Crystal record: Ti2WS4Se2 (Cm)

This crystal was built from Sn2PtS4Se2 (Cm; itself made from SnS2 by substitution) by replacing Sn by Ti, then replacing Pt by W.

We optimised the atoms and lattice with plane-wave r2SCAN+D3(BJ) in VASP, keeping the symmetry.

Computing times, on virtual CPUs of a shared Intel Xeon server
Method | k-points | One run
r2SCAN+D3(BJ) (VASP) | 10×6×10 | not given
r2SCAN+D3(BJ) (GPAW) | 10×6×10 | 17 min on 8 CPUs
mBEEF (VASP) | 10×6×10 | not given
HSE06+D3(BJ) (VASP) | 5×3×5 | not given
PBEsol+DMFT (w2dynamics) | 10×6×10 | not given
One run is the wall time to compute the 9-atom cell from scratch, at fixed geometry with those k-points, plus any analysis of its bands, orbitals and charges, which differs between methods. DMFT's k-points and times are for primitive cells, which can have fewer atoms, and one run covers its bands and all the iterations of its loop.

A machine-learned potential finds that this structure, once disturbed, distorts and gains at least 14 meV per atom. The formation energy's elemental references include the S8 molecule. The density of states is a broadened average over interpolated bands, and can be 20% or more from the value at the Fermi level itself.

{"space_group": "Cm (No. 8)", "abc_angstrom": [17.548, 3.356, 5.917], "angles": [90, 90.09, 90], "sites": [["S", "2a", 0.4452, 0, 0.2446], ["S", "2a", 0.8899, 0, 0.745], ["S", "2a", 0.2219, 0, 0.759], ["S", "2a", 0.5535, 0, 0.7485], ["Se", "2a", 0.7788, 0, 0.2601], ["Se", "2a", 0.1095, 0, 0.2689], ["Ti", "2a", 0.338, 0, 0.9908], ["Ti", "2a", 0.6648, 0, 0.9887], ["W", "2a", 0.9984, 0, 0.9944]]}

Method | Formation energy (eV/atom) | Volume per atom (Å³) | Density of states at E_F (states/eV per atom)
r2SCAN+D3(BJ) | −1.162 | 19.36 | 0.45

It has no band gap in r2SCAN+D3(BJ), and the states at the Fermi level are mainly W d and Ti d. The tight-binding model GFN1-xTB has no result, as it relaxes the crystal to another structure. Dynamical mean-field theory (PBEsol+DMFT in w2dynamics; U = 3.7 eV and J = 0.57 eV on Ti d; a static U of 3 eV on S p and 3 eV on Se p) describes the paramagnet at 600 K. Such results depend on U and J, and some true Mott insulators stay metals. The paramagnet is a Fermi liquid. It has a mass enhancement of 1.0 and no large unscreened d moment.